Relaxed structures: FeAl

In FeAl, one Fe atom in 16 was replaced by Ga, Sn or Au. All runs used one cell of 32 atoms, in which the atoms and the lattice relaxed.

Ga substituting for Fe in FeAl (Pm-3m), 1 in 16, spin-polarized, relaxed in r2SCAN (doubtful):
{"group": "Fm-3m", "cell": {"a": 11.709}, "sites": [["Al", "32f", 0.1249, 0.1249, 0.3751], ["Al", "32f", 0.1302, 0.1302, 0.1302], ["Fe", "4b", 0, 0, 0.5], ["Fe", "8c", 0.25, 0.25, 0.25], ["Fe", "24d", 0, 0.25, 0.25], ["Fe", "24e", 0, 0, 0.2475], ["Ga", "4a", 0, 0, 0]]}

Ga substituting for Fe in FeAl (Pm-3m), 1 in 16, spin-polarized, relaxed in PBEsol:
{"group": "Fm-3m", "cell": {"a": 11.436}, "sites": [["Al", "32f", 0.1254, 0.1254, 0.3746], ["Al", "32f", 0.1305, 0.1305, 0.1305], ["Fe", "4b", 0, 0, 0.5], ["Fe", "8c", 0.25, 0.25, 0.25], ["Fe", "24d", 0, 0.25, 0.25], ["Fe", "24e", 0, 0, 0.2494], ["Ga", "4a", 0, 0, 0]]}

Sn substituting for Fe in FeAl (Pm-3m), 1 in 16, spin-polarized, relaxed in r2SCAN (doubtful):
{"group": "Fm-3m", "cell": {"a": 11.782}, "sites": [["Al", "32f", 0.1248, 0.1248, 0.3752], ["Al", "32f", 0.1339, 0.1339, 0.1339], ["Fe", "4b", 0, 0, 0.5], ["Fe", "8c", 0.25, 0.25, 0.25], ["Fe", "24d", 0, 0.25, 0.25], ["Fe", "24e", 0, 0, 0.2468], ["Sn", "4a", 0, 0, 0]]}

Sn substituting for Fe in FeAl (Pm-3m), 1 in 16, spin-polarized, relaxed in PBEsol:
{"group": "Fm-3m", "cell": {"a": 11.506}, "sites": [["Al", "32f", 0.1249, 0.1249, 0.3751], ["Al", "32f", 0.1341, 0.1341, 0.1341], ["Fe", "4b", 0, 0, 0.5], ["Fe", "8c", 0.25, 0.25, 0.25], ["Fe", "24d", 0, 0.25, 0.25], ["Fe", "24e", 0, 0, 0.2484], ["Sn", "4a", 0, 0, 0]]}

Au substituting for Fe in FeAl (Pm-3m), 1 in 16, spin-polarized, relaxed in PBEsol:
{"group": "Fm-3m", "cell": {"a": 11.451}, "sites": [["Al", "32f", 0.1249, 0.1249, 0.3751], ["Al", "32f", 0.1305, 0.1305, 0.1305], ["Au", "4a", 0, 0, 0], ["Fe", "4b", 0, 0, 0.5], ["Fe", "8c", 0.25, 0.25, 0.25], ["Fe", "24d", 0, 0.25, 0.25], ["Fe", "24e", 0, 0, 0.2503]]}
